Relaxed structures: Ta2AlC

The amount of Be in Ta2AlC was varied, by putting it in place of one Al atom in cells of 32 and 16 atoms. In each cell the atoms and the lattice relaxed.

Ta2AlC (P63/mmc), relaxed in TM (VASP):
{"group": "P6_3/mmc", "cell": {"a": 3.069, "c": 13.89}, "sites": [["Al", "2c", "1/3", "2/3", 0.25], ["C", "2a", 0, 0, 0], ["Ta", "4f", "1/3", "2/3", 0.5901]]}

Be substituting for Al in Ta2AlC (P63/mmc), 12.5% Be, relaxed in r2SCAN (our DFT code):
{"group": "P-6m2", "cell": {"a": 6.145, "c": 13.864}, "sites": [["Al", "1f", "2/3", "1/3", 0.5], ["Al", "3j", 0.5009, 0.0019, 0], ["Al", "3k", 0.1669, 0.3337, 0.5], ["Be", "1a", 0, 0, 0], ["C", "2h", "1/3", "2/3", 0.2471], ["C", "6n", 0.3327, 0.1664, 0.2485], ["Ta", "2g", 0, 0, 0.3391], ["Ta", "2i", "2/3", "1/3", 0.1592], ["Ta", "6n", 0.0007, 0.5004, 0.3389], ["Ta", "6n", 0.1653, 0.3307, 0.1571]]}

Be substituting for Al in Ta2AlC (P63/mmc), 12.5% Be, relaxed in PBEsol (our DFT code):
{"group": "P-6m2", "cell": {"a": 6.129, "c": 13.785}, "sites": [["Al", "1f", "2/3", "1/3", 0.5], ["Al", "3j", 0.5009, 0.0017, 0], ["Al", "3k", 0.1669, 0.3337, 0.5], ["Be", "1a", 0, 0, 0], ["C", "2h", "1/3", "2/3", 0.247], ["C", "6n", 0.3328, 0.1664, 0.2484], ["Ta", "2g", 0, 0, 0.3387], ["Ta", "2i", "2/3", "1/3", 0.1595], ["Ta", "6n", 0.0008, 0.5004, 0.3385], ["Ta", "6n", 0.1653, 0.3306, 0.1574]]}

Be substituting for Al in Ta2AlC (P63/mmc), 12.5% Be, relaxed in r2SCAN+SOC (our DFT code):
{"group": "P-6m2", "cell": {"a": 6.142, "c": 13.858}, "sites": [["Al", "1f", "2/3", "1/3", 0.5], ["Al", "3j", 0.501, 0.0019, 0], ["Al", "3k", 0.1669, 0.3337, 0.5], ["Be", "1a", 0, 0, 0], ["C", "2h", "1/3", "2/3", 0.2471], ["C", "6n", 0.3327, 0.1664, 0.2485], ["Ta", "2g", 0, 0, 0.3392], ["Ta", "2i", "2/3", "1/3", 0.1592], ["Ta", "6n", 0.0007, 0.5004, 0.3389], ["Ta", "6n", 0.1654, 0.3307, 0.1571]]}

Be substituting for Al in Ta2AlC (P63/mmc), 12.5% Be, relaxed in TM (VASP):
{"group": "P-6m2", "cell": {"a": 6.131, "c": 13.821}, "sites": [["Al", "1f", "2/3", "1/3", 0.5], ["Al", "3j", 0.501, 0.0021, 0], ["Al", "3k", 0.1669, 0.3338, 0.5], ["Be", "1a", 0, 0, 0], ["C", "2h", "1/3", "2/3", 0.247], ["C", "6n", 0.3327, 0.1663, 0.2484], ["Ta", "2g", 0, 0, 0.339], ["Ta", "2i", "2/3", "1/3", 0.1593], ["Ta", "6n", 0.0008, 0.5004, 0.3387], ["Ta", "6n", 0.1653, 0.3307, 0.1571]]}

Be substituting for Al in Ta2AlC (P63/mmc), 12.5% Be, relaxed in HISS (our DFT code):
{"group": "P-6m2", "cell": {"a": 6.118, "c": 13.807}, "sites": [["Al", "1f", "2/3", "1/3", 0.5], ["Al", "3j", 0.5008, 0.0016, 0], ["Al", "3k", 0.1669, 0.3337, 0.5], ["Be", "1a", 0, 0, 0], ["C", "2h", "1/3", "2/3", 0.2472], ["C", "6n", 0.3327, 0.1664, 0.2485], ["Ta", "2g", 0, 0, 0.3387], ["Ta", "2i", "2/3", "1/3", 0.1596], ["Ta", "6n", 0.0007, 0.5003, 0.3384], ["Ta", "6n", 0.1654, 0.3308, 0.1576]]}

Be substituting for Al in Ta2AlC (P63/mmc), 12.5% Be, relaxed in HSE06 (our DFT code):
{"group": "P-6m2", "cell": {"a": 6.141, "c": 13.825}, "sites": [["Al", "1f", "2/3", "1/3", 0.5], ["Al", "3j", 0.5008, 0.0016, 0], ["Al", "3k", 0.1669, 0.3337, 0.5], ["Be", "1a", 0, 0, 0], ["C", "2h", "1/3", "2/3", 0.2471], ["C", "6n", 0.3327, 0.1664, 0.2485], ["Ta", "2g", 0, 0, 0.3387], ["Ta", "2i", "2/3", "1/3", 0.1595], ["Ta", "6n", 0.0007, 0.5003, 0.3385], ["Ta", "6n", 0.1654, 0.3307, 0.1576]]}

Be substituting for Al in Ta2AlC (P63/mmc), 25% Be, relaxed in r2SCAN (our DFT code):
16
Lattice="3.0883 0 0 -1.5442 2.6746 0 0 0 27.0735" pbc="T T T"
C 0 0 0.277
Ta 1.544 0.892 1.52
Be 0 1.783 3.384
Ta 1.544 0.892 5.248
C 0 0 6.491
Ta 0 1.783 7.743
Al 1.544 0.892 9.976
Ta 0 1.783 12.2
C 0 0 13.446
Ta 1.544 0.892 14.69
Al 0 1.783 16.921
Ta 1.544 0.892 19.152
C 0 0 20.396
Ta 0 1.783 21.642
Al 1.544 0.892 23.866
Ta 0 1.783 26.099

Be substituting for Al in Ta2AlC (P63/mmc), 25% Be, relaxed in PBEsol (our DFT code):
16
Lattice="3.0805 0 0 -1.5402 2.6678 0 0 0 26.9036" pbc="T T T"
C 0 0 0.281
Ta 1.54 0.889 1.51
Be 0 1.779 3.363
Ta 1.54 0.889 5.215
C 0 0 6.445
Ta 0 1.779 7.684
Al 1.54 0.889 9.911
Ta 0 1.779 12.127
C 0 0 13.36
Ta 1.54 0.889 14.593
Al 0 1.779 16.815
Ta 1.54 0.889 19.037
C 0 0 20.269
Ta 0 1.779 21.503
Al 1.54 0.889 23.719
Ta 0 1.779 25.945

Be substituting for Al in Ta2AlC (P63/mmc), 25% Be, relaxed in r2SCAN+SOC (our DFT code):
16
Lattice="3.0862 0 0 -1.5431 2.6727 0 0 0 27.0865" pbc="T T T"
C 0 0 0.271
Ta 1.543 0.891 1.512
Be 0 1.782 3.386
Ta 1.543 0.891 5.26
C 0 0 6.5
Ta 0 1.782 7.753
Al 1.543 0.891 9.985
Ta 0 1.782 12.209
C 0 0 13.455
Ta 1.543 0.891 14.699
Al 0 1.782 16.929
Ta 1.543 0.891 19.159
C 0 0 20.403
Ta 0 1.782 21.649
Al 1.543 0.891 23.873
Ta 0 1.782 26.105

Be substituting for Al in Ta2AlC (P63/mmc), 25% Be, relaxed in TM (VASP):
16
Lattice="3.0819 0 0 -1.5409 2.669 0 0 0 26.9745" pbc="T T T"
C 0 0 0.282
Ta 1.541 0.89 1.518
Be 0 1.779 3.372
Ta 1.541 0.89 5.225
C 0 0 6.462
Ta 0 1.779 7.708
Al 1.541 0.89 9.936
Ta 0 1.779 12.155
C 0 0 13.394
Ta 1.541 0.89 14.633
Al 0 1.779 16.859
Ta 1.541 0.89 19.085
C 0 0 20.324
Ta 0 1.779 21.564
Al 1.541 0.89 23.782
Ta 0 1.779 26.01

Be substituting for Al in Ta2AlC (P63/mmc), 25% Be, relaxed in HISS (our DFT code):
16
Lattice="3.0754 0 0 -1.5377 2.6633 0 0 0 26.9909" pbc="T T T"
C 0 0 0.265
Ta 1.538 0.888 1.496
Be 0 1.776 3.374
Ta 1.538 0.888 5.251
C 0 0 6.483
Ta 0 1.776 7.722
Al 1.538 0.888 9.956
Ta 0 1.776 12.181
C 0 0 13.41
Ta 1.538 0.888 14.638
Al 0 1.776 16.869
Ta 1.538 0.888 19.101
C 0 0 20.329
Ta 0 1.776 21.557
Al 1.538 0.888 23.783
Ta 0 1.776 26.017

Be substituting for Al in Ta2AlC (P63/mmc), 25% Be, relaxed in HSE06 (our DFT code):
16
Lattice="3.0917 0 0 -1.5459 2.6775 0 0 0 26.9401" pbc="T T T"
C 0 0 0.274
Ta 1.546 0.893 1.504
Be 0 1.785 3.368
Ta 1.546 0.893 5.231
C 0 0 6.461
Ta 0 1.785 7.699
Al 1.546 0.893 9.934
Ta 0 1.785 12.157
C 0 0 13.383
Ta 1.546 0.893 14.609
Al 0 1.785 16.838
Ta 1.546 0.893 19.066
C 0 0 20.292
Ta 0 1.785 21.518
Al 1.546 0.893 23.741
Ta 0 1.785 25.976
